Crystal record: Ru5GeSi2 (P2/m)

The starting structure is that of Ru5Si3 (Pbam), with 1/3 of the Si replaced by Ge in one ordered arrangement.

The geometry is from PBE (Quantum ESPRESSO, 40 Ry cutoff) under symmetry constraints. Values from the machine-learned potential MACE-MPA-0 follow a separate relaxation.

Computing times, on virtual CPUs of a shared server
Method | k-points | One run
PBE (Quantum ESPRESSO) | 6×8×3 | 2.8 min on 16 CPUs
r2SCAN (VASP) | 6×8×3 | not given
MACE-MPA-0 | n/a | under 1 s on 1 CPU
One run is the wall time to compute the 16-atom cell from scratch, at fixed geometry with those k-points, plus any analysis of its bands, orbitals and charges, which differs between methods.

The density of states is a broadened average over interpolated bands, and can be 20% or more from the value at the Fermi level itself. A review of the runs doubts the density of states, as the average over energy may be far from the value at the Fermi level itself, and can even change the other way.

The crystal is monoclinic (P2/m). Its primitive cell in POSCAR format:
Ru5GeSi2
1.0
0 -0.0022 5.318
4.0716 0 0
0 9.9269 0
Si Ge Ru
4 2 10
Direct
0 0 0
0.5 0 0.5
0.8727 0.5 0.6378
0.1273 0.5 0.3622
0.3708 0.5 0.8594
0.6292 0.5 0.1406
0 0 0.5
0.5 0 0
0.1529 0 0.7699
0.8471 0 0.2301
0.6576 0 0.7242
0.3424 0 0.2758
0.3303 0.5 0.6037
0.6697 0.5 0.3963
0.8401 0.5 0.8886
0.1599 0.5 0.1114

At 0 K, MACE-MPA-0 finds no imaginary vibration in a supercell of 64 atoms.

Property | Method and value
Formation energy (eV/atom) | PBE gives −0.325, MACE-MPA-0 gives −0.355
Volume per atom (Å³) | PBE gives 13.43, MACE-MPA-0 gives 13.45
Bulk modulus (GPa) | MACE-MPA-0 gives 276
Density of states within 0.4 eV of E_F (states/eV per atom) | PBE gives 0.78

It has no band gap in PBE, and the states at the Fermi level are mainly Ru d.